MoCuO4 (Cmmm)

This crystal was modelled from IrCuO4 (Cmmm; itself a constructed crystal) by replacing Ir by Mo.

Method
Our DFT code relaxed the cell in r2SCAN, with our DFT code's soft PAW datasets, plane waves to 500 eV, Gaussian smearing of 0.1 eV. That geometry also served for PBEsol+SOC (VASP). A copy was also relaxed with PBEsol (our DFT code).

Computing times, on virtual CPUs of a shared AMD EPYC server
Method | k-points | One run
r2SCAN (our DFT code) | 9×9×13 | 80 s on 1 CPU
PBEsol (our DFT code) | 9×9×13 | 50 s on 1 CPU
PBEsol+SOC (VASP) | 9×9×13 | not given
r2SCAN-L (VASP) | 9×9×13 | not given
revTPSS (VASP) | 9×9×13 | not given
HSE12s (VASP) | 5×5×7 | not given
HSE06 (our DFT code) | 7×7×11 | 53 s on 6 CPUs
PBEsol+DMFT (w2dynamics) | 16×10×10 | not given
One run is the wall time to compute the 6-atom cell from scratch, at fixed geometry with those k-points, plus any analysis of its bands, orbitals and charges, which differs between methods. DMFT's k-points and times are for primitive cells, which can have fewer atoms, and one run covers its bands and all the iterations of its loop.

A machine-learned potential finds that this structure, once disturbed, distorts and gains at least 35 meV per atom. r2SCAN tends to overstate a metal's moments. r2SCAN often misses the gap of magnetic compounds like this one. The density of states is a broadened average over interpolated bands, and can be 20% or more from the value at the Fermi level itself. The spins were started parallel, and another order may lie lower.

Structure
{"space_group": "Cmmm (No. 65)", "abc_angstrom": [6.326, 7.23, 2.92], "angles": [90, 90, 90], "sites": [["O", "4h", 0.2013, 0, 0.5], ["O", "4i", 0, 0.3247, 0], ["Cu", "2a", 0, 0, 0], ["Mo", "2c", 0, 0.5, 0.5]]}

Stability
At 0 K, PBEsol finds it unstable, with imaginary vibration at the zone centre (down to 80i cm⁻¹).

Properties
Property | r2SCAN | PBEsol | PBEsol+SOC
Formation energy (eV/atom) | −1.545 | n/a | n/a
Spin moment per atom (μB) | 0.16 | 0.05 | 0.05
Volume per atom (Å³) | 11.13 | n/a | n/a
Bulk modulus (GPa) | 113 | n/a | n/a
Density of states at E_F (states/eV per atom) | 0.07 | 0.33 | 0.33

It has no band gap in r2SCAN, and the states at the Fermi level are mainly O p and Cu d. The hybrid HSE12s in our DFT code has no result, as its electronic state failed the program's own checks. Dynamical mean-field theory (PBEsol+DMFT in w2dynamics; U = 9.4 eV and J = 0.98 eV on Cu d; U = 3.7 eV and J = 0.53 eV on Mo d; a static U of 8 eV on O p) describes the paramagnet at 600 K. Such results depend on U and J, and a gap is typically 0.6 eV off. The paramagnet is an insulator, whose states are 43% Cu and Mo d just below the gap and 72% just above. It has a gap of about 1.1 eV and unscreened d moments of up to 0.8 μB.

Experiment
A sample of this composition has been made, with a cell that fits P-1 (Tali et al., 1991).